Relaxed structures: SrSnO3

In SrSnO3 at 20 GPa, every Sn atom was replaced by Zr, Nb or Hf. Each began in the structure of SrSnO3, and the atoms and the lattice relaxed at 20 GPa within its symmetry.

SrSnO3 (Pm-3m), at 20 GPa, relaxed in r2SCAN (VASP):
{"group": "Pm-3m", "cell": {"a": 3.939}, "sites": [["O", "3c", 0, 0.5, 0.5], ["Sn", "1b", 0.5, 0.5, 0.5], ["Sr", "1a", 0, 0, 0]]}

SrZrO3 (Pm-3m), at 20 GPa, relaxed in r2SCAN (VASP):
{"group": "Pm-3m", "cell": {"a": 4.018}, "sites": [["O", "3c", 0, 0.5, 0.5], ["Sr", "1a", 0, 0, 0], ["Zr", "1b", 0.5, 0.5, 0.5]]}

SrNbO3 (Pm-3m), at 20 GPa, relaxed in r2SCAN (VASP):
{"group": "Pm-3m", "cell": {"a": 3.922}, "sites": [["Nb", "1b", 0.5, 0.5, 0.5], ["O", "3c", 0, 0.5, 0.5], ["Sr", "1a", 0, 0, 0]]}

SrNbO3 (Pm-3m), at 20 GPa, relaxed in PBEsol (VASP):
{"group": "Pm-3m", "cell": {"a": 3.903}, "sites": [["Nb", "1b", 0.5, 0.5, 0.5], ["O", "3c", 0, 0.5, 0.5], ["Sr", "1a", 0, 0, 0]]}

SrHfO3 (Pm-3m), at 20 GPa, relaxed in r2SCAN (VASP) (doubtful):
{"group": "Pm-3m", "cell": {"a": 3.982}, "sites": [["Hf", "1b", 0.5, 0.5, 0.5], ["O", "3c", 0, 0.5, 0.5], ["Sr", "1a", 0, 0, 0]]}
